Relaxed structures: AsCl2Br

Hydrostatic pressure was applied to AsCl2Br. The atoms and the lattice relaxed at each pressure.

AsCl2Br (P1), relaxed in r2SCAN+D3(BJ) (our DFT code):
4
Lattice="4.3033 -0.0953 0.1112 0.8207 5.5123 0.1048 2.1762 2.4694 5.4929" pbc="T T T"
Cl 3.774 5.603 1.87
Cl 5.227 2.637 3.873
As 2.262 2.495 5.49
Br 3.36 5.667 5.55

AsCl2Br (P1), at 2 GPa, relaxed in HSE06+D3 (VASP):
4
Lattice="4.0669 -0.1688 0.1831 0.6732 5.3236 0.185 2.1163 2.423 5.3497" pbc="T T T"
Cl 3.418 5.345 1.998
Cl 5.019 2.544 3.782
As 2.243 2.478 5.347
Br 3.148 5.469 5.474

AsCl2Br (P1), at 2 GPa, relaxed in rVV10 (our DFT code):
4
Lattice="3.8658 -0.1685 0.177 0.6398 5.3117 0.1851 2.0039 2.4187 5.3446" pbc="T T T"
Cl 3.179 5.357 2.063
Cl 4.709 2.567 3.699
As 2.172 2.487 5.344
Br 3.062 5.391 5.471

AsCl2Br (P1), at 2 GPa, relaxed in r2SCAN+D3(BJ) (our DFT code):
4
Lattice="3.9385 -0.171 0.1783 0.6474 5.2843 0.1828 2.042 2.4026 5.3296" pbc="T T T"
Cl 3.28 5.315 2.019
Cl 4.835 2.534 3.73
As 2.183 2.461 5.328
Br 3.064 5.396 5.453

AsCl2Br (P1), at 2 GPa, relaxed in LDA (GPAW):
4
Lattice="3.6621 -0.2157 0.1687 0.5366 5.1331 0.1768 1.8604 2.311 5.2091" pbc="T T T"
Cl 2.914 5.135 2.013
Cl 4.403 2.414 3.591
As 2.082 2.409 5.212
Br 2.802 5.151 5.328

AsCl2Br (started in P1), at 4 GPa, relaxed in HSE06+D3 (VASP):
{"group": "Cm", "cell": {"a": 6.303, "b": 10.104, "c": 3.851, "beta": 123.93}, "sites": [["As", "2a", 0.0147, 0, 0.0552], ["Br", "2a", 0.0701, 0.5, 0.7316], ["Cl", "4b", 0.0348, 0.1691, 0.7178]]}

AsCl2Br (started in P1), at 4 GPa, relaxed in rVV10 (our DFT code):
{"group": "Cm", "cell": {"a": 6.248, "b": 10.155, "c": 3.734, "beta": 122.87}, "sites": [["As", "2a", 0.4808, 0.5, 0.9334], ["Br", "2a", 0.4378, 0, 0.254], ["Cl", "4b", 0.4595, 0.3252, 0.2951]]}

AsCl2Br (started in P1), at 4 GPa, relaxed in r2SCAN+D3(BJ) (our DFT code):
{"group": "Cm", "cell": {"a": 6.244, "b": 10.107, "c": 3.776, "beta": 123.54}, "sites": [["As", "2a", 0.4827, 0.5, 0.9419], ["Br", "2a", 0.4326, 0, 0.2656], ["Cl", "4b", 0.4612, 0.3285, 0.2851]]}

AsCl2Br (started in P1), at 4 GPa, relaxed in LDA (GPAW):
{"group": "Cm", "cell": {"a": 6.101, "b": 9.915, "c": 3.559, "beta": 123.4}, "sites": [["As", "2a", 0.0242, 0, 0.0918], ["Br", "2a", 0.0563, 0.5, 0.7363], ["Cl", "4b", 0.037, 0.1754, 0.6971]]}

AsCl2Br (started in P1), at 6 GPa, relaxed in HSE06+D3 (VASP):
{"group": "Cm", "cell": {"a": 6.196, "b": 9.949, "c": 3.711, "beta": 123.77}, "sites": [["As", "2a", 0.0182, 0, 0.0661], ["Br", "2a", 0.0662, 0.5, 0.7299], ["Cl", "4b", 0.035, 0.1727, 0.7132]]}

AsCl2Br (started in P1), at 6 GPa, relaxed in rVV10 (our DFT code):
{"group": "Cm", "cell": {"a": 6.164, "b": 10.023, "c": 3.637, "beta": 122.78}, "sites": [["As", "2a", 0.0204, 0, 0.0756], ["Br", "2a", 0.0575, 0.5, 0.748], ["Cl", "4b", 0.0383, 0.1777, 0.6994]]}

AsCl2Br (started in P1), at 6 GPa, relaxed in r2SCAN+D3(BJ) (our DFT code):
{"group": "Cm", "cell": {"a": 6.153, "b": 9.966, "c": 3.662, "beta": 123.47}, "sites": [["As", "2a", 0.4794, 0.5, 0.9322], ["Br", "2a", 0.436, 0, 0.2666], ["Cl", "4b", 0.4611, 0.3254, 0.2894]]}

AsCl2Br (started in P1), at 6 GPa, relaxed in LDA (GPAW):
{"group": "Cm", "cell": {"a": 6.03, "b": 9.793, "c": 3.478, "beta": 123.21}, "sites": [["As", "2a", 0.4709, 0.5, 0.8976], ["Br", "2a", 0.4441, 0, 0.2618], ["Cl", "4b", 0.4613, 0.3218, 0.3091]]}

AsCl2Br (started in P1), at 8 GPa, relaxed in HSE06+D3 (VASP):
{"group": "Cm", "cell": {"a": 6.115, "b": 9.831, "c": 3.613, "beta": 123.64}, "sites": [["As", "2a", 0.021, 0, 0.0745], ["Br", "2a", 0.0634, 0.5, 0.7297], ["Cl", "4b", 0.035, 0.1754, 0.7091]]}

AsCl2Br (started in P1), at 8 GPa, relaxed in rVV10 (our DFT code):
{"group": "Cm", "cell": {"a": 6.095, "b": 9.92, "c": 3.561, "beta": 122.67}, "sites": [["As", "2a", 0.0231, 0, 0.0832], ["Br", "2a", 0.0554, 0.5, 0.751], ["Cl", "4b", 0.038, 0.18, 0.6941]]}

AsCl2Br (started in P1), at 8 GPa, relaxed in r2SCAN+D3(BJ) (our DFT code):
{"group": "Cm", "cell": {"a": 6.082, "b": 9.858, "c": 3.577, "beta": 123.37}, "sites": [["As", "2a", 0.0213, 0, 0.076], ["Br", "2a", 0.0595, 0.5, 0.7335], ["Cl", "4b", 0.0368, 0.177, 0.7065]]}

AsCl2Br (started in P1), at 8 GPa, relaxed in LDA (GPAW):
{"group": "Cm", "cell": {"a": 5.969, "b": 9.697, "c": 3.415, "beta": 123.02}, "sites": [["As", "2a", 0.4685, 0.5, 0.889], ["Br", "2a", 0.4459, 0, 0.259], ["Cl", "4b", 0.4616, 0.3195, 0.3148]]}
